Crystal record: CaCo2Ge2O8 (Cc)

The starting structure is that of SrAl2Si2O8 (P-3c1), with Al replaced by Co, Si replaced by Ge, and Sr replaced by Ca.

Method
VASP relaxed the atoms and the lattice in PBE+U, with PBE PAW potentials (O, Ca_pv, Co, Ge_d), a 520 eV cutoff, Gaussian smearing of 0.05 eV, U = 3.32 eV on Co d and 5×5×2 k-points along the computed cell's own vectors. r2SCAN was run once at that geometry, with no U, from the same starting spins. The spins are collinear and spin–orbit coupling is left out, so no moment has an orbital part. An atom's moment is the part within a sphere round it, so the atoms' moments needn't add up to the cell's. In a test, such moments on V to Ni lay typically 0.2 to 0.4 μB from measured ordered moments. In a test, a search of spin orders like the one below ended with antiparallel spins for three in four known antiferromagnets, and with parallel ones for seven in eight ferromagnets.

Computing times, on virtual CPUs of a shared Intel Xeon server
Method | k-points | Work | Runs | Total CPU time
PBE+U (VASP) | 5×5×2 | 1 cell of 26 atoms, relaxed | 50 | 58 h
r2SCAN (VASP) | 5×5×2 | 1 cell of 26 atoms, fixed geometry | 1 | 15 h
A total includes any relaxation, mostly from another method's geometry, and further runs for band edges, spin states, other properties or references, whose cells and meshes can differ.

The PBE+U formation energy is against the pure elements, each relaxed by the same method but with no U on Co. It includes the fitted corrections of Wang et al. (2021) that the Materials Project uses: −0.687 eV for each O and −1.638 eV for each Co. In a test on known compounds, such values lay typically 0.05 eV per atom from measured enthalpies, and over 0.18 in one case of ten. It doesn't show whether the crystal is stable against other compounds.

Results
Net spin moment of the 26-atom cell: PBE+U gives 16.00 μB, r2SCAN gives 16.00 μB
Formation energy: PBE+U gives −1.987 eV/atom
Volume: PBE+U gives 14.63 Å³ per atom

In PBE+U the state given has parallel spins, and a gap at the computed k-points. Its spins started with sizes of 0.6 μB on Co. The crystal was first relaxed from a start with parallel spins, and two other patterns of signs were then tried at that geometry. The first state was taken further. The nearest other had antiparallel spins that cancel, and lay within 1 meV per atom of Co of it, above or below. So small a difference leaves the true order open. While the symmetry was kept, the lowest of these states had partly filled d levels and no gap. So it was relaxed again with no symmetry, which lets the d orbitals fill otherwise. That lowered it by 50 meV per atom, and gave the structure and values here. The orders weren't compared again. Any distortions of under 0.02 Å were then averaged out. The crystal started in the space group P-3c1 and ended in Cc. That change may belong to this one state at 0 K, and need not be seen in a sample.

Structure
The crystal is monoclinic, Cc (No. 9), with a = 9.226 Å, b = 5.380 Å, c = 15.326 Å, β = 90.6°. These and the sites are of the conventional cell, and the computed one has 26 atoms.

Element | Site | Position | Spin moment in PBE+U (μB) | Spin moment in r2SCAN (μB)
O | 4a | 0.1974, 0.5228, 0.2434 | 0.27 | 0.30
O | 4a | 0.3588, 0.0388, 0.2557 | 0.27 | 0.30
O | 4a | 0.1729, 0.1545, 0.8992 | 0.13 | 0.14
O | 4a | 0.3112, 0.3270, 0.4090 | 0.16 | 0.18
O | 4a | 0.4921, 0.1143, 0.9121 | 0.17 | 0.18
O | 4a | 0.3118, 0.3030, 0.0888 | 0.16 | 0.18
O | 4a | 0.1802, 0.2026, 0.5887 | 0.17 | 0.18
O | 4a | 0.0029, 0.3394, 0.0996 | 0.14 | 0.14
Ca | 4a | 0.4956, 0.5110, 0.4995 | 0.03 | 0.03
Co | 4a | 0.1561, 0.5110, 0.3554 | 3.04 | 2.99
Co | 4a | 0.3270, 0.0175, 0.6438 | 3.04 | 2.99
Ge | 4a | 0.3278, 0.0180, 0.3693 | 0.04 | 0.03
Ge | 4a | 0.1674, 0.4863, 0.1298 | 0.04 | 0.03